Relaxed structures: BaPd4BiP2

In BaPd4BiP2, one Bi atom in 4 was replaced by As, Sb or Pb. All runs used one cell of 32 atoms, in which the atoms and the lattice relaxed.

BaPd4BiP2 (P4/mmm), relaxed in r2SCAN:
{"group": "P4/mmm", "cell": {"a": 4.177, "c": 9.824}, "sites": [["Ba", "1a", 0, 0, 0], ["Bi", "1b", 0, 0, 0.5], ["P", "2h", 0.5, 0.5, 0.1926], ["Pd", "4i", 0, 0.5, 0.3018]]}

BaPd4BiP2 (P4/mmm), relaxed in PBEsol:
{"group": "P4/mmm", "cell": {"a": 4.131, "c": 9.72}, "sites": [["Ba", "1a", 0, 0, 0], ["Bi", "1b", 0, 0, 0.5], ["P", "2h", 0.5, 0.5, 0.188], ["Pd", "4i", 0, 0.5, 0.2993]]}

As substituting for Bi in BaPd4BiP2 (P4/mmm), 1 in 4, relaxed in r2SCAN:
{"group": "I4/mmm", "cell": {"a": 8.343, "c": 19.315}, "sites": [["As", "2a", 0, 0, 0], ["Ba", "4d", 0, 0.5, 0.25], ["Ba", "4e", 0, 0, 0.2484], ["Bi", "2b", 0, 0, 0.5], ["Bi", "4c", 0, 0.5, 0], ["P", "16m", 0.2462, 0.2462, 0.1519], ["Pd", "16n", 0, 0.2371, 0.0893], ["Pd", "16n", 0, 0.2564, 0.3993]]}

As substituting for Bi in BaPd4BiP2 (P4/mmm), 1 in 4, relaxed in PBEsol:
{"group": "I4/mmm", "cell": {"a": 8.257, "c": 19.069}, "sites": [["As", "2a", 0, 0, 0], ["Ba", "4d", 0, 0.5, 0.25], ["Ba", "4e", 0, 0, 0.2481], ["Bi", "2b", 0, 0, 0.5], ["Bi", "4c", 0, 0.5, 0], ["P", "16m", 0.2456, 0.2456, 0.1541], ["Pd", "16n", 0, 0.2377, 0.09], ["Pd", "16n", 0, 0.2559, 0.3979]]}

Sb substituting for Bi in BaPd4BiP2 (P4/mmm), 1 in 4, relaxed in r2SCAN:
{"group": "I4/mmm", "cell": {"a": 8.35, "c": 19.499}, "sites": [["Ba", "4d", 0, 0.5, 0.25], ["Ba", "4e", 0, 0, 0.2496], ["Bi", "2b", 0, 0, 0.5], ["Bi", "4c", 0, 0.5, 0], ["P", "16m", 0.2489, 0.2489, 0.1531], ["Pd", "16n", 0, 0.243, 0.0948], ["Pd", "16n", 0, 0.2534, 0.4002], ["Sb", "2a", 0, 0, 0]]}

Sb substituting for Bi in BaPd4BiP2 (P4/mmm), 1 in 4, relaxed in PBEsol:
{"group": "I4/mmm", "cell": {"a": 8.26, "c": 19.276}, "sites": [["Ba", "4d", 0, 0.5, 0.25], ["Ba", "4e", 0, 0, 0.2495], ["Bi", "2b", 0, 0, 0.5], ["Bi", "4c", 0, 0.5, 0], ["P", "16m", 0.2487, 0.2487, 0.1554], ["Pd", "16n", 0, 0.2436, 0.096], ["Pd", "16n", 0, 0.2532, 0.399], ["Sb", "2a", 0, 0, 0]]}

Pb substituting for Bi in BaPd4BiP2 (P4/mmm), 1 in 4, relaxed in r2SCAN:
{"group": "I4/mmm", "cell": {"a": 8.323, "c": 19.737}, "sites": [["Ba", "4d", 0, 0.5, 0.25], ["Ba", "4e", 0, 0, 0.2499], ["Bi", "2b", 0, 0, 0.5], ["Bi", "4c", 0, 0.5, 0], ["P", "16m", 0.25, 0.25, 0.3459], ["Pb", "2a", 0, 0, 0], ["Pd", "16n", 0, 0.2492, 0.401], ["Pd", "16n", 0, 0.2512, 0.099]]}

Pb substituting for Bi in BaPd4BiP2 (P4/mmm), 1 in 4, relaxed in PBEsol:
{"group": "I4/mmm", "cell": {"a": 8.219, "c": 19.569}, "sites": [["Ba", "4d", 0, 0.5, 0.25], ["Ba", "4e", 0, 0, 0.2498], ["Bi", "2b", 0, 0, 0.5], ["Bi", "4c", 0, 0.5, 0], ["P", "16m", 0.2497, 0.2497, 0.1566], ["Pb", "2a", 0, 0, 0], ["Pd", "16n", 0, 0.2492, 0.3996], ["Pd", "16n", 0, 0.2509, 0.1]]}
